Relaxed structures: CuZn

In CuZn, one Zn atom in 16 was replaced by Al or In. All runs used one cell of 32 atoms, in which the atoms and the lattice relaxed.

Al substituting for Zn in CuZn (Pm-3m), 1 in 16, relaxed in PBE (Quantum ESPRESSO):
{"group": "Fm-3m", "cell": {"a": 11.836}, "sites": [["Al", "4b", 0, 0, 0.5], ["Cu", "32f", 0.1247, 0.1247, 0.3753], ["Cu", "32f", 0.1251, 0.1251, 0.1251], ["Zn", "4a", 0, 0, 0], ["Zn", "8c", 0.25, 0.25, 0.25], ["Zn", "24d", 0, 0.25, 0.25], ["Zn", "24e", 0, 0, 0.2495]]}

In substituting for Zn in CuZn (Pm-3m), 1 in 16, relaxed in PBE (Quantum ESPRESSO):
{"group": "Fm-3m", "cell": {"a": 11.908}, "sites": [["Cu", "32f", 0.1254, 0.1254, 0.1254], ["Cu", "32f", 0.1291, 0.1291, 0.3709], ["In", "4b", 0, 0, 0.5], ["Zn", "4a", 0, 0, 0], ["Zn", "8c", 0.25, 0.25, 0.25], ["Zn", "24d", 0, 0.25, 0.25], ["Zn", "24e", 0, 0, 0.2479]]}
